Relaxed structures: Fe2Au5Si

In Fe2Au5Si, every Fe atom was replaced by Cr, Mn, Co or Os. Each began in the structure of Fe2Au5Si, and the atoms and the lattice relaxed within its symmetry.

Cr2Au5Si (Pbam), spin-polarized, not the ground state, relaxed in PBEsol (Quantum ESPRESSO):
{"group": "Pbam", "cell": {"a": 5.642, "b": 11.166, "c": 4.073}, "sites": [["Au", "2b", 0, 0, 0.5], ["Au", "4g", 0.1954, 0.8635, 0], ["Au", "4h", 0.0368, 0.2634, 0.5], ["Cr", "4g", 0.1987, 0.6057, 0], ["Si", "2d", 0, 0.5, 0.5]]}

Mn2Au5Si (Pbam), spin-polarized, relaxed in PBEsol (Quantum ESPRESSO):
{"group": "Pbam", "cell": {"a": 5.496, "b": 10.857, "c": 4.297}, "sites": [["Au", "2b", 0, 0, 0.5], ["Au", "4g", 0.1867, 0.3988, 0], ["Au", "4h", 0.0633, 0.7342, 0.5], ["Mn", "4g", 0.1772, 0.1422, 0], ["Si", "2d", 0, 0.5, 0.5]]}

Co2Au5Si (Pbam), spin-polarized, relaxed in PBEsol (Quantum ESPRESSO):
{"group": "Pbam", "cell": {"a": 5.04, "b": 12.514, "c": 3.888}, "sites": [["Au", "2b", 0, 0, 0.5], ["Au", "4g", 0.176, 0.8514, 0], ["Au", "4h", 0.1118, 0.6997, 0.5], ["Co", "4g", 0.1832, 0.5633, 0], ["Si", "2d", 0, 0.5, 0.5]]}

Os2Au5Si (Pbam), relaxed in PBEsol (Quantum ESPRESSO):
{"group": "Pbam", "cell": {"a": 5.597, "b": 11.079, "c": 4.057}, "sites": [["Au", "2b", 0, 0, 0.5], ["Au", "4g", 0.1678, 0.8555, 0], ["Au", "4h", 0.0592, 0.2658, 0.5], ["Os", "4g", 0.1711, 0.5924, 0], ["Si", "2d", 0, 0.5, 0.5]]}

Os2Au5Si (Pbam), held on the lattice of Fe2Au5Si, relaxed in r2SCAN (our DFT code):
{"group": "Pbam", "cell": {"a": 5.703, "b": 10.757, "c": 4.201}, "sites": [["Au", "2b", 0, 0, 0.5], ["Au", "4g", 0.1597, 0.8526, 0], ["Au", "4h", 0.0657, 0.2681, 0.5], ["Os", "4g", 0.1653, 0.5912, 0], ["Si", "2d", 0, 0.5, 0.5]]}

Os2Au5Si (Pbam), held on the lattice of Fe2Au5Si, relaxed in PBEsol (Quantum ESPRESSO):
{"group": "Pbam", "cell": {"a": 5.478, "b": 10.787, "c": 4.186}, "sites": [["Au", "2b", 0, 0, 0.5], ["Au", "4g", 0.1637, 0.8542, 0], ["Au", "4h", 0.0645, 0.2663, 0.5], ["Os", "4g", 0.1684, 0.5936, 0], ["Si", "2d", 0, 0.5, 0.5]]}
